Crystal record: Sn2S2SeTe (P21/m)

This crystal was derived from Pt2S2SeTe (P21/m; itself made from PtSe2 by substitution) by replacing Pt by Sn.

VASP relaxed the cell in PBEsol, with PBE PAW potentials (S, Se, Sn_d, Te), a 450 eV cutoff, Gaussian smearing of 0.1 eV. A copy was also relaxed with the machine-learned potential PET-OMat-S.

Computing times, on virtual CPUs of a shared Intel Xeon server
Method | k-points | One run
PBEsol (VASP) | 6×9×3 | 3.9 min on 2 CPUs
HSE06 (VASP) | 4×5×2 | 21 min on 16 CPUs
PET-OMat-S | n/a | under 1 s on 1 CPU
One run is the wall time to compute the 12-atom cell from scratch, at fixed geometry with those k-points, plus any analysis of its bands, orbitals and charges, which differs between methods.

The formation energy's elemental references include the S8 molecule. Optical values are for the mean permittivity over polarisations, from direct transitions, broadened by 0.1 eV or more, and lack excitons, local fields and phonons. They have a k-mesh of their own (8×12×4), which can leave them a few per cent off. Free electrons have Gaussian fillings of 0.2 eV here, and an assumed damping of 0.1 eV. In tests on known metals, the reflectance of orange or red light was typically 5 points off, but up to 30 in coloured ones such as copper and gold. In tests on known crystals, the index and extinction at 193 nm were typically 0.1 off, and at times 0.6. The density of states is a broadened average over interpolated bands, and can be 20% or more from the value at the Fermi level itself.

The crystal is monoclinic (P21/m). Its primitive cell in fractional coordinates:
a, b, c = 6.248, 3.78, 13.178 Å; α, β, γ = 90°, 91.44°, 90°
S 0.2187 0.75 0.2945
S 0.7489 0.25 0.216
S 0.2511 0.75 0.784
S 0.7813 0.25 0.7055
Se 0.2602 0.25 0.5419
Se 0.7398 0.75 0.4581
Te 0.288 0.25 0.0525
Te 0.712 0.75 0.9475
Sn 0.0041 0.75 0.6234
Sn 0.9959 0.25 0.3766
Sn 0.9711 0.75 0.1344
Sn 0.0289 0.25 0.8656

Property | PBEsol | PET-OMat-S
Formation energy (eV/atom) | −0.308 | −0.287
Volume per atom (Å³) | 25.93 | 31.34
Reflectance at 589 nm (%) | 35.9 | n/a
Refractive index at 589 nm | 3.34 | n/a
Extinction coefficient at 193 nm | 2.31 | n/a
Bulk modulus (GPa) | n/a | 12
Density of states within 0.4 eV of E_F (states/eV per atom) | 0.19 | n/a

It has no band gap in PBEsol, and the states at the Fermi level are mainly Te p, Sn s and S p. r2SCAN in the program VASP has no result, as it relaxes the parent to another structure. r2SCAN in the program GPAW has no result, as it relaxes the parent to another structure.

At 0 K, PET-OMat-S finds no imaginary vibration in a supercell of 24 atoms.